Relaxed structures: SnSi2Ge3

In SnSi2Ge3, one Ge atom in 12 (site 2 of 4) was replaced by C, Sb or Bi. All runs used one cell of 24 atoms, in which the atoms and the lattice relaxed.

SnSi2Ge3 (P-4m2), relaxed in r2SCAN (our DFT code):
{"group": "P-4m2", "cell": {"a": 4.048, "c": 17.283}, "sites": [["Ge", "1b", 0.5, 0.5, 0], ["Ge", "1d", 0, 0, 0.5], ["Ge", "2e", 0, 0, 0.1568], ["Ge", "2f", 0.5, 0.5, 0.3126], ["Si", "2g", 0, 0.5, 0.2353], ["Si", "2g", 0, 0.5, 0.9216], ["Sn", "2g", 0, 0.5, 0.5931]]}

SnSi2Ge3 (P-4m2), relaxed in PBEsol (our DFT code):
{"group": "P-4m2", "cell": {"a": 4.044, "c": 17.23}, "sites": [["Ge", "1b", 0.5, 0.5, 0], ["Ge", "1d", 0, 0, 0.5], ["Ge", "2e", 0, 0, 0.1563], ["Ge", "2f", 0.5, 0.5, 0.3121], ["Si", "2g", 0, 0.5, 0.2348], ["Si", "2g", 0, 0.5, 0.9218], ["Sn", "2g", 0, 0.5, 0.5934]]}

SnSi2Ge3 (P-4m2), relaxed in r2SCAN+SOC (our DFT code):
{"group": "P-4m2", "cell": {"a": 4.047, "c": 17.281}, "sites": [["Ge", "1b", 0.5, 0.5, 0], ["Ge", "1d", 0, 0, 0.5], ["Ge", "2e", 0, 0, 0.1568], ["Ge", "2f", 0.5, 0.5, 0.3127], ["Si", "2g", 0, 0.5, 0.2354], ["Si", "2g", 0, 0.5, 0.9216], ["Sn", "2g", 0, 0.5, 0.5931]]}

SnSi2Ge3 (P-4m2), relaxed in HSE06 (our DFT code):
{"group": "P-4m2", "cell": {"a": 4.051, "c": 17.288}, "sites": [["Ge", "1b", 0.5, 0.5, 0], ["Ge", "1d", 0, 0, 0.5], ["Ge", "2e", 0, 0, 0.1569], ["Ge", "2f", 0.5, 0.5, 0.313], ["Si", "2g", 0, 0.5, 0.2355], ["Si", "2g", 0, 0.5, 0.9215], ["Sn", "2g", 0, 0.5, 0.593]]}

SnSi2Ge3 (P-4m2), relaxed in CAM-B3LYP (our DFT code):
{"group": "P-4m2", "cell": {"a": 4.042, "c": 17.281}, "sites": [["Ge", "1b", 0.5, 0.5, 0], ["Ge", "1d", 0, 0, 0.5], ["Ge", "2e", 0, 0, 0.1574], ["Ge", "2f", 0.5, 0.5, 0.314], ["Si", "2g", 0, 0.5, 0.2362], ["Si", "2g", 0, 0.5, 0.9213], ["Sn", "2g", 0, 0.5, 0.5925]]}

SnSi2Ge3 (P-4m2), relaxed in LDA (CP2K):
{"group": "P-4m2", "cell": {"a": 3.996, "c": 17.001}, "sites": [["Ge", "1b", 0.5, 0.5, 0], ["Ge", "1d", 0, 0, 0.5], ["Ge", "2e", 0, 0, 0.1574], ["Ge", "2f", 0.5, 0.5, 0.314], ["Si", "2g", 0, 0.5, 0.2362], ["Si", "2g", 0, 0.5, 0.9213], ["Sn", "2g", 0, 0.5, 0.5925]]}

C substituting for Ge (site 2 of 4) in SnSi2Ge3 (P-4m2), 1 in 12, relaxed in r2SCAN (our DFT code):
24
Lattice="-3.9841 3.9676 0 -3.9841 -3.9676 0 3.9841 0 16.9219" pbc="T T T"
Ge -1.992 -1.984 0.202
Ge -1.992 1.984 0.202
Si -3.984 -2.263 1.548
Si -3.984 2.263 1.548
C 0 0 2.64
Ge -3.984 0 2.657
Si -6.276 0 3.744
Si -1.692 0 3.744
Ge -1.992 -1.984 5.076
Ge -1.992 1.984 5.076
Sn -3.984 -1.844 6.721
Sn -3.984 1.844 6.721
Ge 0 0 8.222
Ge -3.984 0 8.508
Sn -1.899 0 9.983
Sn 1.899 0 9.983
Ge -1.992 -1.984 11.653
Ge -1.992 1.984 11.653
Si 0 -2.03 13
Si 0 2.03 13
Ge 0 0 14.301
Ge -3.984 0 14.462
Si -1.91 0 15.748
Si 1.91 0 15.748

C substituting for Ge (site 2 of 4) in SnSi2Ge3 (P-4m2), 1 in 12, relaxed in PBEsol (our DFT code):
24
Lattice="-3.9918 3.9477 0 -3.9918 -3.9477 0 3.9918 0 16.8496" pbc="T T T"
Ge -1.996 -1.974 0.234
Ge -1.996 1.974 0.234
Si -3.992 -2.257 1.563
Si -3.992 2.257 1.563
C 0 0 2.619
Ge -3.992 0 2.651
Si -6.304 0 3.683
Si -1.679 0 3.683
Ge -1.996 -1.974 5.013
Ge -1.996 1.974 5.013
Sn -3.992 -1.788 6.646
Sn -3.992 1.788 6.646
Ge 0 0 8.132
Ge -3.992 0 8.511
Sn -1.868 0 9.927
Sn 1.868 0 9.927
Ge -1.996 -1.974 11.623
Ge -1.996 1.974 11.623
Si 0 -2.033 12.965
Si 0 2.033 12.965
Ge 0 0 14.252
Ge -3.992 0 14.451
Si -1.904 0 15.711
Si 1.904 0 15.711

C substituting for Ge (site 2 of 4) in SnSi2Ge3 (P-4m2), 1 in 12, relaxed in r2SCAN+SOC (our DFT code):
24
Lattice="-3.9821 3.9701 0 -3.9821 -3.9701 0 3.9821 0 16.9158" pbc="T T T"
Ge -1.991 -1.985 0.201
Ge -1.991 1.985 0.201
Si -3.982 -2.264 1.548
Si -3.982 2.264 1.548
C 0 0 2.64
Ge -3.982 0 2.655
Si -6.272 0 3.744
Si -1.693 0 3.744
Ge -1.991 -1.985 5.075
Ge -1.991 1.985 5.075
Sn -3.982 -1.848 6.721
Sn -3.982 1.848 6.721
Ge 0 0 8.221
Ge -3.982 0 8.501
Sn -1.9 0 9.981
Sn 1.9 0 9.981
Ge -1.991 -1.985 11.647
Ge -1.991 1.985 11.647
Si 0 -2.03 12.995
Si 0 2.03 12.995
Ge 0 0 14.295
Ge -3.982 0 14.455
Si -1.909 0 15.743
Si 1.909 0 15.743

C substituting for Ge (site 2 of 4) in SnSi2Ge3 (P-4m2), 1 in 12, relaxed in CAM-B3LYP (our DFT code):
24
Lattice="-3.9637 3.9744 0 -3.9637 -3.9744 0 3.9637 0 16.9637" pbc="T T T"
Ge -1.982 -1.987 0.17
Ge -1.982 1.987 0.17
Si -3.964 -2.25 1.546
Si -3.964 2.25 1.546
Ge -3.964 0 2.675
C 0 0 2.665
Si -6.217 0 3.797
Si -1.71 0 3.797
Ge -1.982 -1.987 5.147
Ge -1.982 1.987 5.147
Sn -3.964 -1.886 6.787
Sn -3.964 1.886 6.787
Ge 0 0 8.294
Ge -3.964 0 8.493
Sn -1.92 0 10.013
Sn 1.92 0 10.013
Ge -1.982 -1.987 11.64
Ge -1.982 1.987 11.64
Si 0 -2.019 13.003
Si 0 2.019 13.003
Ge 0 0 14.315
Ge -3.964 0 14.438
Si -1.91 0 15.758
Si 1.91 0 15.758

C substituting for Ge (site 2 of 4) in SnSi2Ge3 (P-4m2), 1 in 12, relaxed in LDA (CP2K):
24
Lattice="-3.9403 3.9148 0 -3.9403 -3.9148 0 3.9403 0 16.6122" pbc="T T T"
Ge -1.97 -1.957 0.213
Ge -1.97 1.957 0.213
Si -3.94 -2.238 1.534
Si -3.94 2.238 1.534
Ge -3.94 0 2.617
C 0 0 2.602
Si -6.211 0 3.675
Si -1.669 0 3.675
Ge -1.97 -1.957 4.992
Ge -1.97 1.957 4.992
Sn -3.94 -1.806 6.59
Sn -3.94 1.806 6.59
Ge 0 0 8.052
Ge -3.94 0 8.365
Sn -1.871 0 9.782
Sn 1.871 0 9.782
Ge -1.97 -1.957 11.421
Ge -1.97 1.957 11.421
Si 0 -2.01 12.754
Si 0 2.01 12.754
Ge 0 0 14.029
Ge -3.94 0 14.212
Si -1.881 0 15.469
Si 1.881 0 15.469

Sb substituting for Ge (site 2 of 4) in SnSi2Ge3 (P-4m2), 1 in 12, relaxed in r2SCAN (our DFT code):
24
Lattice="-4.0887 4.0895 0 -4.0887 -4.0895 0 4.0887 0 17.3448" pbc="T T T"
Si -4.089 -1.934 1.237
Si -4.089 1.934 1.237
Ge -4.089 0 2.699
Sb 0 0 2.709
Si -6.008 0 4.181
Si -2.169 0 4.181
Ge -2.044 -2.045 5.486
Ge -2.044 2.045 5.486
Sn -4.089 -2.066 7.112
Sn -4.089 2.066 7.112
Ge -4.089 0 8.689
Ge 0 0 8.736
Sn -2.059 0 10.317
Sn 2.059 0 10.317
Ge -2.044 -2.045 11.935
Ge -2.044 2.045 11.935
Si 0 -2.036 13.258
Si 0 2.036 13.258
Ge -4.089 0 14.586
Ge 0 0 14.613
Si -2.059 0 15.935
Si 2.059 0 15.935
Ge -2.044 -2.045 17.265
Ge -2.044 2.045 17.265

Sb substituting for Ge (site 2 of 4) in SnSi2Ge3 (P-4m2), 1 in 12, relaxed in PBEsol (our DFT code):
24
Lattice="-4.0832 4.0827 0 -4.0832 -4.0827 0 4.0832 0 17.3068" pbc="T T T"
Si -4.083 -1.93 1.229
Si -4.083 1.93 1.229
Ge -4.083 0 2.69
Sb 0 0 2.699
Si -6.001 0 4.169
Si -2.166 0 4.169
Ge -2.042 -2.041 5.472
Ge -2.042 2.041 5.472
Sn -4.083 -2.066 7.095
Sn -4.083 2.066 7.095
Ge -4.083 0 8.668
Ge 0 0 8.723
Sn -2.06 0 10.298
Sn 2.06 0 10.298
Ge -2.042 -2.041 11.914
Ge -2.042 2.041 11.914
Si 0 -2.031 13.233
Si 0 2.031 13.233
Ge -4.083 0 14.554
Ge 0 0 14.586
Si -2.057 0 15.9
Si 2.057 0 15.9
Ge -2.042 -2.041 17.225
Ge -2.042 2.041 17.225

Sb substituting for Ge (site 2 of 4) in SnSi2Ge3 (P-4m2), 1 in 12, relaxed in r2SCAN+SOC (our DFT code):
24
Lattice="-4.0878 4.0892 0 -4.0878 -4.0892 0 4.0878 0 17.3411" pbc="T T T"
Si -4.088 -1.933 1.237
Si -4.088 1.933 1.237
Ge -4.088 0 2.699
Sb 0 0 2.708
Si -6.007 0 4.181
Si -2.169 0 4.181
Ge -2.044 -2.045 5.485
Ge -2.044 2.045 5.485
Sn -4.088 -2.066 7.111
Sn -4.088 2.066 7.111
Ge -4.088 0 8.687
Ge 0 0 8.734
Sn -2.058 0 10.314
Sn 2.058 0 10.314
Ge -2.044 -2.045 11.931
Ge -2.044 2.045 11.931
Si 0 -2.036 13.255
Si 0 2.036 13.255
Ge -4.088 0 14.582
Ge 0 0 14.61
Si -2.059 0 15.931
Si 2.059 0 15.931
Ge -2.044 -2.045 17.262
Ge -2.044 2.045 17.262

Sb substituting for Ge (site 2 of 4) in SnSi2Ge3 (P-4m2), 1 in 12, relaxed in HSE06 (our DFT code):
24
Lattice="-4.0887 4.0897 0 -4.0887 -4.0897 0 4.0887 0 17.3468" pbc="T T T"
Si -4.089 -1.937 1.245
Si -4.089 1.937 1.245
Ge -4.089 0 2.704
Sb 0 0 2.711
Si -6.014 0 4.178
Si -2.163 0 4.178
Ge -2.044 -2.045 5.487
Ge -2.044 2.045 5.487
Sn -4.089 -2.063 7.11
Sn -4.089 2.063 7.11
Ge -4.089 0 8.69
Ge 0 0 8.729
Sn -2.057 0 10.313
Sn 2.057 0 10.313
Ge -2.044 -2.045 11.929
Ge -2.044 2.045 11.929
Si 0 -2.036 13.258
Si 0 2.036 13.258
Ge -4.089 0 14.59
Ge 0 0 14.615
Si -2.057 0 15.942
Si 2.057 0 15.942
Ge -2.044 -2.045 17.274
Ge -2.044 2.045 17.274

Sb substituting for Ge (site 2 of 4) in SnSi2Ge3 (P-4m2), 1 in 12, relaxed in LDA (CP2K):
24
Lattice="-4.0228 4.0464 0 -4.0228 -4.0464 0 4.0228 0 17.0359" pbc="T T T"
Si -4.023 -1.906 1.223
Si -4.023 1.906 1.223
Ge -4.023 0 2.662
Sb 0 0 2.665
Si -5.909 0 4.131
Si -2.136 0 4.131
Ge -2.011 -2.023 5.408
Ge -2.011 2.023 5.408
Sn -4.023 -2.046 6.996
Sn -4.023 2.046 6.996
Ge -4.023 0 8.528
Ge 0 0 8.579
Sn -2.028 0 10.124
Sn 2.028 0 10.124
Ge -2.011 -2.023 11.696
Ge -2.011 2.023 11.696
Si 0 -2.012 13.011
Si 0 2.012 13.011
Ge -4.023 0 14.31
Ge 0 0 14.342
Si -2.028 0 15.649
Si 2.028 0 15.649
Ge -2.011 -2.023 16.953
Ge -2.011 2.023 16.953

Bi substituting for Ge (site 2 of 4) in SnSi2Ge3 (P-4m2), 1 in 12, relaxed in r2SCAN (our DFT code):
24
Lattice="-4.0964 4.1112 0 -4.0964 -4.1112 0 4.0964 0 17.3608" pbc="T T T"
Si -4.096 -1.892 1.195
Si -4.096 1.892 1.195
Ge -4.096 0 2.695
Bi 0 0 2.716
Si -5.961 0 4.236
Si -2.232 0 4.236
Ge -2.048 -2.056 5.518
Ge -2.048 2.056 5.518
Sn -4.096 -2.099 7.144
Sn -4.096 2.099 7.144
Ge -4.096 0 8.687
Ge 0 0 8.782
Sn -2.078 0 10.336
Sn 2.078 0 10.336
Ge -2.048 -2.056 11.945
Ge -2.048 2.056 11.945
Si 0 -2.04 13.266
Si 0 2.04 13.266
Ge -4.096 0 14.567
Ge 0 0 14.623
Si -2.077 0 15.925
Si 2.077 0 15.925
Ge -2.048 -2.056 17.246
Ge -2.048 2.056 17.246

Bi substituting for Ge (site 2 of 4) in SnSi2Ge3 (P-4m2), 1 in 12, relaxed in PBEsol (our DFT code):
24
Lattice="-4.0946 4.1 0 -4.0946 -4.1 0 4.0946 0 17.3248" pbc="T T T"
Si -4.095 -1.888 1.184
Si -4.095 1.888 1.184
Ge -4.095 0 2.686
Bi 0 0 2.707
Si -5.96 0 4.222
Si -2.23 0 4.222
Ge -2.047 -2.05 5.507
Ge -2.047 2.05 5.507
Sn -4.095 -2.099 7.128
Sn -4.095 2.099 7.128
Ge -4.095 0 8.665
Ge 0 0 8.778
Sn -2.084 0 10.319
Sn 2.084 0 10.319
Ge -2.047 -2.05 11.928
Ge -2.047 2.05 11.928
Si 0 -2.031 13.242
Si 0 2.031 13.242
Ge -4.095 0 14.536
Ge 0 0 14.599
Si -2.077 0 15.89
Si 2.077 0 15.89
Ge -2.047 -2.05 17.207
Ge -2.047 2.05 17.207

Bi substituting for Ge (site 2 of 4) in SnSi2Ge3 (P-4m2), 1 in 12, relaxed in r2SCAN+SOC (our DFT code):
24
Lattice="-4.0926 4.1136 0 -4.0926 -4.1136 0 4.0926 0 17.3551" pbc="T T T"
Si -4.093 -1.889 1.196
Si -4.093 1.889 1.196
Ge -4.093 0 2.696
Bi 0 0 2.712
Si -5.956 0 4.238
Si -2.229 0 4.238
Ge -2.046 -2.057 5.515
Ge -2.046 2.057 5.515
Sn -4.093 -2.099 7.141
Sn -4.093 2.099 7.141
Ge -4.093 0 8.684
Ge 0 0 8.777
Sn -2.075 0 10.332
Sn 2.075 0 10.332
Ge -2.046 -2.057 11.939
Ge -2.046 2.057 11.939
Si 0 -2.041 13.262
Si 0 2.041 13.262
Ge -4.093 0 14.562
Ge 0 0 14.617
Si -2.075 0 15.921
Si 2.075 0 15.921
Ge -2.046 -2.057 17.241
Ge -2.046 2.057 17.241

Bi substituting for Ge (site 2 of 4) in SnSi2Ge3 (P-4m2), 1 in 12, relaxed in HSE06 (our DFT code):
24
Lattice="-4.0934 4.1137 0 -4.0934 -4.1137 0 4.0934 0 17.367" pbc="T T T"
Si -4.093 -1.891 1.206
Si -4.093 1.891 1.206
Ge -4.093 0 2.704
Bi 0 0 2.712
Si -5.967 0 4.236
Si -2.22 0 4.236
Ge -2.047 -2.057 5.521
Ge -2.047 2.057 5.521
Sn -4.093 -2.097 7.144
Sn -4.093 2.097 7.144
Ge -4.093 0 8.69
Ge 0 0 8.777
Sn -2.074 0 10.335
Sn 2.074 0 10.335
Ge -2.047 -2.057 11.94
Ge -2.047 2.057 11.94
Si 0 -2.041 13.268
Si 0 2.041 13.268
Ge -4.093 0 14.572
Ge 0 0 14.628
Si -2.075 0 15.936
Si 2.075 0 15.936
Ge -2.047 -2.057 17.258
Ge -2.047 2.057 17.258

Bi substituting for Ge (site 2 of 4) in SnSi2Ge3 (P-4m2), 1 in 12, relaxed in LDA (CP2K):
24
Lattice="-4.0463 4.0446 0 -4.0463 -4.0446 0 4.0463 0 17.0785" pbc="T T T"
Si -4.046 -1.865 1.173
Si -4.046 1.865 1.173
Ge -4.046 0 2.659
Bi 0 0 2.689
Si -5.882 0 4.179
Si -2.211 0 4.179
Ge -2.023 -2.022 5.456
Ge -2.023 2.022 5.456
Sn -4.046 -2.067 7.036
Sn -4.046 2.067 7.036
Ge -4.046 0 8.547
Ge 0 0 8.646
Sn -2.054 0 10.157
Sn 2.054 0 10.157
Ge -2.023 -2.022 11.73
Ge -2.023 2.022 11.73
Si 0 -2.004 13.033
Si 0 2.004 13.033
Ge -4.046 0 14.321
Ge 0 0 14.378
Si -2.051 0 15.658
Si 2.051 0 15.658
Ge -2.023 -2.022 16.967
Ge -2.023 2.022 16.967
